VPdGa (Amm2)

The starting structure is that of ErPdGe (Imm2), with Er replaced by V, and Ge replaced by Ga.

VASP relaxed the atoms and the lattice in PBE, with PBE PAW potentials (V_pv, Ga_d, Pd), a 520 eV cutoff, Gaussian smearing of 0.1 eV and 6×6×6 k-points along the computed cell's own vectors. The spins are collinear and spin–orbit coupling is left out, so no moment has an orbital part. An atom's moment is the part within a sphere round it, so the atoms' moments needn't add up to the cell's. In a test, such moments on V to Ni lay typically 0.2 to 0.4 μB from measured ordered moments. In a test, a search of spin orders like the one below ended with antiparallel spins for three in four known antiferromagnets, and with parallel ones for seven in eight ferromagnets.

Computing times, on virtual CPUs of a shared server
Method | k-points | Work | Runs | Total CPU time
PBE (VASP) | 6×6×6 | 1 cell of 18 atoms, relaxed | 8 | 12 h
A total includes any relaxation, mostly from another method's geometry, and further runs for band edges, spin states, other properties or references, whose cells and meshes can differ.

The atoms moved far, or the cell changed much in shape, as it relaxed. So its bonds may not be those of the starting structure. The relaxed crystal lies within 0.1 Å of the higher symmetry P-6m2. In a test of crystals so near a higher symmetry, about one in twenty had stopped over 1 meV per atom short of its minimum. The PBE formation energy is against the pure elements, each relaxed by the same method, and has no fitted corrections. In a test on known compounds, such values lay typically 0.05 eV per atom from measured enthalpies, and over 0.18 in one case of ten. It doesn't show whether the crystal is stable against other compounds.

Net spin moment of the 18-atom cell: PBE gives 0.00 μB
Formation energy: PBE gives −0.323 eV/atom
Volume: PBE gives 14.88 Å³ per atom

In PBE the state given has antiparallel spins that cancel, and no gap or one of under 0.1 eV. Its spins started with sizes of 2.5 μB on some of the V. The crystal was first relaxed from a start with parallel spins, and two other patterns of signs were then tried at that geometry. The lower lay 89 meV per atom of V below the first state, so it was relaxed in its turn and is the one given. The first had parallel spins, with a net moment of 3.39 μB for this cell. An order that wasn't tried may lie lower. The relaxation kept the symmetry of the atoms and their starting spins. Any distortions of under 0.02 Å were then averaged out. The crystal started in the space group Imm2 and ended in Amm2. That change may belong to this one state at 0 K, and need not be seen in a sample.

The crystal is orthorhombic (Amm2). Its 18-atom cell in extended XYZ format, in Å:
18
Lattice="-4.3631 0 0 0 0 -7.6289 2.1815 -8.0479 -3.8144" pbc="T T T"
V 0 0 -3.752
V -2.182 -2.717 -7.589
V 0 -5.331 -3.774
V -2.182 0 -7.566
V -2.182 -5.331 -7.589
V 0 -2.717 -3.774
Ga -2.182 -6.664 -5.04
Ga 0 -1.383 -1.225
Ga -2.182 -4.024 -2.5
Ga 0 -4.024 -6.315
Ga -2.182 -1.383 -5.04
Ga 0 -6.664 -8.854
Pd -2.182 -6.662 -10.133
Pd 0 -1.386 -6.319
Pd -2.182 -4.024 -5.035
Pd 0 -4.024 -8.85
Pd -2.182 -1.386 -2.504
Pd 0 -6.662 -6.319

Spin moments in μB, in the same order of atoms:
PBE: 1.56 1.54 1.54 −1.56 −1.54 −1.54 0.00 0.00 0.00 0.00 0.00 0.00 0.02 0.02 0.00 0.00 −0.02 −0.02